Crystal record: PtSbSe3 (C2/m)

This crystal was built from PtSbTe3 (C2/m; itself made from Pt2Te3 by substitution) by replacing Te by Se.

How was it computed?
Structure relaxed by rev-vdW-DF2 in the program VASP.

Computing times, on virtual CPUs of a shared server
Method | k-points | One run
rev-vdW-DF2 (VASP) | 10×10×2 | 1.9 min on 8 CPUs
One run is the wall time to compute the 10-atom cell from scratch, at fixed geometry with those k-points, plus any analysis of its bands, orbitals and charges, which differs between methods.

The relaxed crystal lies within 0.1 Å of the higher symmetry R-3m. In a test of crystals so near a higher symmetry, about one in twenty had stopped over 1 meV per atom short of its minimum. The density of states is a broadened average over interpolated bands, and can be 20% or more from the value at the Fermi level itself.

Where are the atoms?
The crystal is monoclinic (C2/m). Its primitive cell in extended XYZ format, in Å:
10
Lattice="3.2615 -1.882 0.0052 3.2615 1.882 0.0052 -2.1636 0 18.7588" pbc="T T T"
Sb 2.178 0 1.337
Sb 2.181 0 17.432
Se 0.001 0 13.196
Se 4.353 0 15.647
Se 4.354 0 10.583
Se 4.358 0 5.573
Se 0.006 0 3.122
Se 0.005 0 8.186
Pt 2.178 0 11.87
Pt 2.182 0 6.899

What does the calculation predict?
Property | rev-vdW-DF2
Formation energy (eV/atom) | −0.207
Volume per atom (Å³) | 23.03
Density of states at E_F (states/eV per atom) | 0.43

It has no band gap in rev-vdW-DF2. Local-orbital vdW-DF2 in the program SIESTA disagrees on the volume per atom, giving 27.31 Å³.